Relaxed structures: ZrTaO4

Films of ZrTaO4 with (001) faces were cut to different thicknesses. Each has the bulk's composition, and bare surfaces. Indices refer to the conventional cell of the ordered crystal (P21/c). On the tetragonal axes of the simpler crystal in which Zr and Ta aren't told apart, (001) is of the type {101}. The in-plane lattice was held at the bulk's, and all atoms relaxed.

ZrTaO4 (P21/c), relaxed in r2SCAN:
{"group": "P2_1/c", "cell": {"a": 5.774, "b": 4.838, "c": 5.801, "beta": 114.08}, "sites": [["O", "4e", 0.1624, 0.691, 0.8624], ["O", "4e", 0.364, 0.2104, 0.1675], ["Ta", "2d", 0.5, 0, 0.5], ["Zr", "2a", 0, 0, 0]]}

ZrTaO4 (P21/c), relaxed in PBEsol:
{"group": "P2_1/c", "cell": {"a": 5.761, "b": 4.832, "c": 5.783, "beta": 114.4}, "sites": [["O", "4e", 0.1623, 0.6928, 0.8619], ["O", "4e", 0.3636, 0.2106, 0.1669], ["Ta", "2d", 0.5, 0, 0.5], ["Zr", "2a", 0, 0, 0]]}

The (001) surface of ZrTaO4 (P21/c), 5.3 Å film, relaxed in r2SCAN:
12
Lattice="5.774 0 0 0 4.8372 0 0 0 17.3919" pbc="T T F"
O 1.668 3.706 6.458
O 4.681 3.468 6.746
Ta 0.478 2.753 7.536
Zr 3.169 4.525 7.553
O 1.947 1.369 7.886
O 5.006 1.109 8.108
O 0.556 3.527 9.284
O 3.616 3.787 9.506
Zr 2.394 2.107 9.839
Ta 5.085 0.335 9.856
O 0.881 1.049 10.646
O 3.895 1.288 10.934

The (001) surface of ZrTaO4 (P21/c), 5.3 Å film, relaxed in PBEsol:
12
Lattice="5.7614 0 0 0 4.8321 0 0 0 17.3919" pbc="T T F"
O 1.669 3.7 6.478
O 4.669 3.475 6.747
Ta 0.469 2.755 7.554
Zr 3.163 4.513 7.576
O 1.936 1.358 7.882
O 4.973 1.111 8.085
O 0.577 3.527 9.306
O 3.614 3.774 9.51
Ta 5.082 0.339 9.838
Zr 2.387 2.097 9.816
O 0.881 1.059 10.645
O 3.881 1.284 10.914

The (001) surface of ZrTaO4 (P21/c), 7.9 Å film, relaxed in r2SCAN:
18
Lattice="5.774 0 0 0 4.8372 0 0 0 20.0251" pbc="T T F"
O 4.679 3.408 6.627
O 1.744 3.733 6.652
Ta 0.392 2.596 7.386
Zr 3.296 4.769 7.403
O 2.124 1.474 8.104
O 5.117 1.056 8.268
O 0.463 3.416 9.162
O 3.426 3.921 9.255
Ta 5.07 0 10.013
Zr 2.183 2.419 10.013
O 0.94 0.916 10.77
O 3.902 1.422 10.863
O 5.023 3.781 11.757
O 2.242 3.363 11.921
Zr 1.07 0.068 12.622
Ta 3.974 2.241 12.639
O 2.622 1.104 13.373
O 5.461 1.429 13.398

The (001) surface of ZrTaO4 (P21/c), 7.9 Å film, relaxed in PBEsol:
18
Lattice="5.7614 0 0 0 4.8321 0 0 0 20.0251" pbc="T T F"
O 1.789 3.71 6.63
O 4.72 3.4 6.662
Ta 0.471 2.608 7.444
Zr 3.343 4.713 7.494
O 2.108 1.429 8.064
O 5.123 1.029 8.186
O 0.491 3.479 9.142
O 3.488 3.802 9.301
Ta 5.059 0 10.013
Zr 2.178 2.416 10.013
O 0.868 1.03 10.724
O 3.865 1.353 10.883
O 4.994 3.803 11.839
O 2.247 3.403 11.962
Zr 1.013 0.119 12.531
Ta 3.885 2.224 12.581
O 2.567 1.122 13.395
O 5.397 1.432 13.363

The (001) surface of ZrTaO4 (P21/c), 10.5 Å film, relaxed in r2SCAN:
24
Lattice="5.774 0 0 0 4.8372 0 0 0 22.6582" pbc="T T F"
O 4.642 3.425 6.649
O 1.672 3.817 6.65
Ta 0.387 2.743 7.502
Zr 3.258 4.774 7.526
O 1.983 1.511 7.916
O 5.136 0.992 8.06
O 0.546 3.464 9.215
O 3.575 3.669 9.22
Ta 4.937 0.196 9.941
Zr 2.329 2.123 9.96
O 0.864 0.913 10.745
O 3.962 1.396 11.099
O 4.98 3.815 11.559
O 2.304 3.332 11.913
Ta 4.005 2.614 12.717
Zr 0.839 4.542 12.698
O 2.623 1.046 13.443
O 5.368 1.251 13.438
O 3.806 3.41 14.598
O 1.186 3.93 14.742
Zr 5.684 2.355 15.132
Ta 2.781 0.324 15.156
O 4.3 1.006 16.01
O 1.496 1.399 16.008

The (001) surface of ZrTaO4 (P21/c), 10.5 Å film, relaxed in PBEsol:
24
Lattice="5.7614 0 0 0 4.8321 0 0 0 22.6582" pbc="T T F"
O 4.699 3.434 6.669
O 1.738 3.786 6.682
Ta 0.439 2.717 7.544
Zr 3.318 4.742 7.531
O 2.029 1.48 7.961
O 5.13 1.024 8.07
O 3.557 3.714 9.25
O 0.586 3.457 9.263
Ta 5.013 0.174 9.977
Zr 2.353 2.163 9.99
O 0.932 0.916 10.778
O 4.007 1.386 11.088
O 4.916 3.802 11.57
O 2.229 3.332 11.88
Ta 3.909 2.59 12.681
Zr 0.809 4.579 12.669
O 2.576 1.041 13.395
O 5.366 1.298 13.408
O 3.793 3.44 14.588
O 1.132 3.896 14.697
Ta 2.722 0.301 15.114
Zr 5.605 2.326 15.128
O 4.224 1.018 15.99
O 1.423 1.369 15.977
